Relaxed structures: HfTiO4

In HfTiO4, one Ti atom in 5 was replaced by V, Nb or Pd. All runs used one cell of 30 atoms, in which the atoms and the lattice relaxed.

V substituting for Ti in HfTiO4 (I-4m2), 1 in 5, spin-polarized, relaxed in PBEsol:
{"group": "I-4", "cell": {"a": 8.669, "c": 10.016}, "sites": [["Hf", "2c", 0, 0.5, 0.25], ["Hf", "8g", 0.099, 0.1998, 0.7502], ["O", "4e", 0, 0, 0.1909], ["O", "4f", 0, 0.5, 0.0366], ["O", "8g", 0.0979, 0.7018, 0.3035], ["O", "8g", 0.0984, 0.1985, 0.966], ["O", "8g", 0.0993, 0.2005, 0.5374], ["O", "8g", 0.1019, 0.7006, 0.6957], ["Ti", "8g", 0.1016, 0.6996, 0.4993], ["V", "2a", 0, 0, 0]]}

Nb substituting for Ti in HfTiO4 (I-4m2), 1 in 5, spin-polarized, relaxed in PBEsol:
{"group": "I-4", "cell": {"a": 8.728, "c": 10.082}, "sites": [["Hf", "2c", 0, 0.5, 0.25], ["Hf", "8g", 0.1022, 0.2022, 0.7467], ["Nb", "2a", 0, 0, 0], ["O", "4e", 0, 0, 0.2012], ["O", "4f", 0, 0.5, 0.0367], ["O", "8g", 0.0988, 0.1986, 0.9595], ["O", "8g", 0.0991, 0.6996, 0.6962], ["O", "8g", 0.1006, 0.2008, 0.536], ["O", "8g", 0.1009, 0.6987, 0.3047], ["Ti", "8g", 0.0931, 0.7, 0.5004]]}

Pd substituting for Ti in HfTiO4 (I-4m2), 1 in 5, relaxed in PBEsol:
{"group": "I-4", "cell": {"a": 8.715, "c": 10.022}, "sites": [["Hf", "2c", 0, 0.5, 0.25], ["Hf", "8g", 0.0997, 0.2014, 0.7503], ["O", "4e", 0, 0, 0.1967], ["O", "4f", 0, 0.5, 0.0374], ["O", "8g", 0.098, 0.1986, 0.537], ["O", "8g", 0.1, 0.6987, 0.6953], ["O", "8g", 0.1, 0.7004, 0.3035], ["O", "8g", 0.1034, 0.2041, 0.9644], ["Pd", "2a", 0, 0, 0], ["Ti", "8g", 0.097, 0.7004, 0.4982]]}
